Relaxed structures: NiAg

In NiAg, every Ni atom was replaced by Fe, Co, Pd or Pt. Each began in the structure of NiAg, and the atoms and the lattice relaxed within its symmetry.

FeAg (R-3m), spin-polarized, relaxed in PBE (VASP):
{"group": "R-3m", "cell": {"a": 2.745, "c": 13.871}, "sites": [["Ag", "3b", 0, 0, 0.5], ["Fe", "3a", 0, 0, 0]]}

PdAg (R-3m), relaxed in PBE (VASP):
{"group": "R-3m", "cell": {"a": 2.849, "c": 14.003}, "sites": [["Ag", "3b", 0, 0, 0.5], ["Pd", "3a", 0, 0, 0]]}

PtAg (R-3m), relaxed in PBE (VASP):
{"group": "R-3m", "cell": {"a": 2.809, "c": 14.397}, "sites": [["Ag", "3b", 0, 0, 0.5], ["Pt", "3a", 0, 0, 0]]}

PtAg (R-3m), held on the lattice of NiAg, relaxed in PBE (VASP):
{"group": "R-3m", "cell": {"a": 2.742, "c": 13.218}, "sites": [["Ag", "3b", 0, 0, 0.5], ["Pt", "3a", 0, 0, 0]]}
